HfVO4 (I-4m2)

HfVO4 was built from TiVO4 (I-4m2; itself made from TiO2 by substitution) by replacing Ti by Hf.

How was it computed?
Structure relaxed by PBE in the program VASP. Relaxed separately: the machine-learned potential PET-OMat-S.

Computing times, on virtual CPUs of a shared server
Method | k-points | One run
PBE (VASP) | 9×9×9 | 3.7 min on 1 CPU
LAK (VASP) | 9×9×9 | 5.6 min on 2 CPUs
PET-OMat-S | n/a | under 1 s on 1 CPU
One run is the wall time to compute the 6-atom cell from scratch, at fixed geometry with those k-points, plus any analysis of its bands, orbitals and charges, which differs between methods.

A machine-learned potential finds that this structure, once disturbed, distorts and gains at least 16 meV per atom. PBE often misses the gap of magnetic compounds like this one. The density of states is a broadened average over interpolated bands, and can be 20% or more from the value at the Fermi level itself. Bulk HfVO4 was computed with parallel spins. At its relaxed geometry under PBE, the lower of two antiparallel starts ends about 15 meV per magnetic atom higher, and no other order was tried.

Where are the atoms?
The crystal is tetragonal (I-4m2). Its primitive cell in POSCAR format:
HfVO4
1.0
0 -3.8744 0
-3.8744 0 0
1.9372 -1.9372 -5.0317
O Hf V
4 1 1
Direct
0.966 0.534 0.068
0.1943 0.8057 0.6115
0.534 0.966 0.932
0.8057 0.1943 0.3885
0.75 0.75 0.5
0 0 0

What does the calculation predict?
Formation energy (eV/atom): PBE gives −2.889
Spin moment per atom (μB): PBE gives 0.17
Volume per atom (Å³): PBE gives 12.59, PET-OMat-S gives 12.81
Density of states at E_F (states/eV per atom): PBE gives 0.58

It has no band gap in PBE, and the states at the Fermi level are mainly V d.

What is known of its stability?
At 0 K, PET-OMat-S finds it unstable, with imaginary vibration at the zone centre (down to 132i cm⁻¹).